Fe2Tl2As (Fmm2)

The starting structure is that of Pd2Cu2P (Ccc2), with Cu replaced by Fe, P replaced by As, and Pd replaced by Tl.

Method
VASP relaxed the atoms and the lattice in PBE, with PBE PAW potentials (Fe_pv, As, Tl_d), a 520 eV cutoff, Gaussian smearing of 0.1 eV and 4×4×3 k-points along the computed cell's own vectors. The spins are collinear and spin–orbit coupling is left out, so no moment has an orbital part. An atom's moment is the part within a sphere round it, so the atoms' moments needn't add up to the cell's. In a test, such moments on V to Ni lay typically 0.2 to 0.4 μB from measured ordered moments. In a test, a search of spin orders like the one below ended with antiparallel spins for three in four known antiferromagnets, and with parallel ones for seven in eight ferromagnets.

Computing times, on virtual CPUs of a shared Intel Xeon server
Method | k-points | Work | Runs | Total CPU time
PBE (VASP) | 4×4×3 | 1 cell of 20 atoms, relaxed | 10 | 8.4 h
A total includes any relaxation, mostly from another method's geometry, and further runs for band edges, spin states, other properties or references, whose cells and meshes can differ.

A machine-learned potential finds that the relaxed structure, once disturbed, distorts and gains about 89 meV per atom or more. The atoms moved far, or the cell changed much in shape, as it relaxed. So its bonds may not be those of the starting structure. The PBE formation energy is against the pure elements, each relaxed by the same method, and has no fitted corrections. In a test on known compounds, such values lay typically 0.05 eV per atom from measured enthalpies, and over 0.18 in one case of ten.

Results
Net spin moment of the 20-atom cell: PBE gives 0.00 μB
Formation energy: PBE gives 0.371 eV/atom
Volume: PBE gives 21.77 Å³ per atom

In PBE the state given has antiparallel spins that cancel, and no gap or one of under 0.1 eV. Its spins started with sizes of 3 μB on Fe. The cell was doubled to hold this order. The crystal was first relaxed from a start with parallel spins, and two other patterns of signs were then tried at that geometry. The lower lay 7 meV per atom of Fe below the first state, so it was relaxed in its turn and is the one given. The first had parallel spins, with a net moment of 19.96 μB for this cell. So small a difference leaves the true order open. The relaxation kept the symmetry of the atoms and their starting spins. Any distortions of under 0.02 Å were then averaged out. The crystal started in the space group Ccc2 and ended in Fmm2. That change may belong to this one state at 0 K, and need not be seen in a sample.

As the formation energy is positive, the crystal is unstable against its elements in this method.

Structure
The crystal is orthorhombic (Fmm2). Its 20-atom cell in JSON:
{"lattice_angstrom": [[0.0, 0.0, -6.3163], [-6.647, 0.0, 0.0], [0.0, 10.3688, 0.0]], "species": ["Fe", "Fe", "Fe", "Fe", "Fe", "Fe", "Fe", "Fe", "As", "As", "As", "As", "Tl", "Tl", "Tl", "Tl", "Tl", "Tl", "Tl", "Tl"], "fractional": [[0.6456, 0.4309, 0.75], [0.6456, 0.5691, 0.25], [0.1456, 0.4309, 0.25], [0.1456, 0.5691, 0.75], [0.6456, 0.9309, 0.25], [0.6456, 0.0691, 0.75], [0.1456, 0.9309, 0.75], [0.1456, 0.0691, 0.25], [0.9687, 0.75, 0.25], [0.4687, 0.75, 0.75], [0.9687, 0.25, 0.75], [0.4687, 0.25, 0.25], [0.37, 0.25, 0.9388], [0.37, 0.75, 0.0612], [0.87, 0.75, 0.9388], [0.87, 0.25, 0.0612], [0.37, 0.75, 0.4388], [0.37, 0.25, 0.5612], [0.87, 0.25, 0.4388], [0.87, 0.75, 0.5612]]}

Spin moments in μB, in the same order of atoms:
PBE: 2.65 −2.65 −2.65 2.65 −2.65 2.65 2.65 −2.65 0.04 −0.04 −0.04 0.04 0.00 0.00 0.00 0.00 0.00 0.00 0.00 0.00